Mn4HgSeTe4 (I-4)

This crystal was modelled from Cd4HgSeTe4 (I-4; itself made from CdTe by substitution) by replacing Cd by Mn.

The geometry is from HSE06 (our DFT code, 420 eV cutoff) under symmetry constraints. Single-point runs followed with PBEsol+SOC (VASP). Values from r2SCAN (our DFT code) follow a separate relaxation.

Computing times, on virtual CPUs of a shared AMD EPYC server
Method | k-points | One run
HSE06 (our DFT code) | 6×6×6 | 1.9 min on 16 CPUs
r2SCAN (our DFT code) | 6×6×6 | 3.1 min on 4 CPUs
PBEsol+SOC (VASP) | 6×6×6 | not given
MS0 (VASP) | 6×6×6 | not given
PBEsol+DMFT (w2dynamics) | 6×6×6 | not given
One run is the wall time to compute the 10-atom cell from scratch, at fixed geometry with those k-points, plus any analysis of its bands, orbitals and charges, which differs between methods. DMFT's k-points and times are for primitive cells, which can have fewer atoms, and one run covers its bands and all the iterations of its loop.

The formation energy's elemental references include antiferromagnetic fcc Mn. Bulk Mn4HgSeTe4 was computed with parallel spins. At its relaxed geometry under PBEsol, the lower of two antiparallel starts ends about 190 meV per magnetic atom lower, so the moment, gap and stability given are not the ground state's.

The crystal is tetragonal (I-4). Its primitive cell in POSCAR format:
Mn4HgSeTe4
1.0
-7.0915 -3.1728 0
7.0915 -3.1728 0
0 3.1728 7.0915
Se Mn Te Hg
1 4 4 1
Direct
0 0 0
0.8602 0.5759 0.9044
0.6715 0.9558 0.0956
0.0442 0.1398 0.7157
0.4241 0.3285 0.2843
0.2015 0.5974 0.8112
0.6097 0.7985 0.3959
0.4026 0.2138 0.6041
0.7862 0.3903 0.1888
0.25 0.75 0.5

Property | HSE06 | r2SCAN | PBEsol+SOC
Band gap (eV) | 1.35 | 0.54 | 0.00
Formation energy (eV/atom) | −0.683 | −0.548 | n/a
Spin moment per atom (μB) | 2.00 | 2.00 | 1.99
Volume per atom (Å³) | 31.91 | 31.41 | n/a

PBEsol in our DFT code disagrees on the formation energy, giving 0.028 eV/atom. The machine-learned potential MACE-MPA-0 disagrees on the formation energy, giving −0.217 eV/atom. Dynamical mean-field theory (PBEsol+DMFT in w2dynamics; U = 6 eV and J = 0.76 eV on Mn d; a static U of 3 eV on Se p and 2 eV on Te p) describes the paramagnet at 600 K. Such results depend on U and J, and a gap is typically 0.6 eV off. The paramagnet is an insulator, whose gap is set by a wide band with few states. It has a gap of about 1.6 eV and unscreened d moments of up to 4.8 μB.

At 0 K, the machine-learned potential MACE-MPA-0 finds no imaginary vibration in a supercell of 80 atoms.